Trigonal Hg3Pb4S3Se4 from first principles

Hg3Pb4S3Se4 was modelled from Mg3Pb4S3Se4 (R3m; itself made from PbSe by substitution) by replacing Mg by Hg.

PBEsol: plane-wave DFT (VASP), gave the structure
HSE06: hybrid DFT (VASP), at the PBEsol geometry
SevenNet-0: machine-learned potential, relaxed for itself

Computing times, on virtual CPUs of a shared Intel Xeon server
Method | k-points | One run
PBEsol (VASP) | 7×7×7 | 3.2 min on 8 CPUs
r2SCAN (VASP) | 7×7×7 | 7.5 min on 16 CPUs
HSE06 (VASP) | 4×4×4 | 39 min on 16 CPUs
SevenNet-0 | n/a | under 1 s on 1 CPU
One run is the wall time to compute the 14-atom cell from scratch, at fixed geometry with those k-points, plus any analysis of its bands, orbitals and charges, which differs between methods.

A machine-learned potential finds that this structure, once disturbed, distorts and gains at least 73 meV per atom. Spin-orbit coupling is left out of the properties listed below, though the crystal holds Hg and Pb. The formation energy's elemental references include the S8 molecule.

The crystal is trigonal, R3m (No. 160, hexagonal axes), with a = 4.140 Å, c = 69.956 Å. Its sites are Hg 3a (0, 0, 0.9990), 3a (0, 0, 0.8530), 3a (0, 0, 0.1449); S 3a (0, 0, 0.6450), 3a (0, 0, 0.4989), 3a (0, 0, 0.7907); Se 3a (0, 0, 0.9278), 3a (0, 0, 0.2088), 3a (0, 0, 0.0739), 3a (0, 0, 0.3545); Pb 3a (0, 0, 0.2874), 3a (0, 0, 0.5680), 3a (0, 0, 0.4337), 3a (0, 0, 0.7143).

Band gap (eV): PBEsol gives 0.00, HSE06 gives 0.33
Formation energy (eV/atom): PBEsol gives −0.318, SevenNet-0 gives −0.297
Volume per atom (Å³): PBEsol gives 24.72, SevenNet-0 gives 27.39

It has no band gap in PBEsol.

At 0 K, SevenNet-0 finds it unstable, with imaginary vibration at the zone centre (down to 39i cm⁻¹).